Computed properties of Nb4SiCN2 (C2/m)

The starting structure is that of Nb2CN (R-3m), with 1/2 of the C replaced by Si in one ordered arrangement.

Structure relaxed by PBE in the program VASP. Relaxed separately: the machine-learned potential SevenNet-0.

Computing times, on virtual CPUs of a shared server
Method | k-points | One run
PBE (VASP) | 13×13×6 | 3.5 min on 6 CPUs
SCAN (VASP) | 13×13×6 | 6.5 min on 12 CPUs
SevenNet-0 | n/a | under 1 s on 1 CPU
One run is the wall time to compute the 8-atom cell from scratch, at fixed geometry with those k-points, plus any analysis of its bands, orbitals and charges, which differs between methods.

The density of states is a broadened average over interpolated bands, and can be 20% or more from the value at the Fermi level itself. The formation energy's elemental references include diamond-cubic C.

data_Nb4SiCN2
_symmetry_space_group_name_H-M 'C2/m'
_symmetry_Int_Tables_number 12
_cell_length_a 10.331
_cell_length_b 3.094
_cell_length_c 6.952
_cell_angle_alpha 90
_cell_angle_beta 100.86
_cell_angle_gamma 90
loop_
_atom_site_label
_atom_site_fract_x
_atom_site_fract_y
_atom_site_fract_z
C1 0 0.5 0.5
N1 0.2486 0 0.6906
Si1 0 0 0
Nb1 0.1275 0 0.3992
Nb2 0.3664 0 0.2266

Property | Method and value
Formation energy (eV/atom) | PBE gives −0.681, SevenNet-0 gives −0.666
Volume per atom (Å³) | PBE gives 13.64, SevenNet-0 gives 13.31
Bulk modulus (GPa) | SevenNet-0 gives 167
Density of states at E_F (states/eV per atom) | PBE gives 0.38

It has no band gap in PBE, and the states at the Fermi level are mainly Nb d. Local-orbital LDA in the program SIESTA disagrees on the formation energy, giving −0.974 eV/atom.

At 0 K, SevenNet-0 finds it unstable, with imaginary vibration in a supercell of 64 atoms (down to 35i cm⁻¹).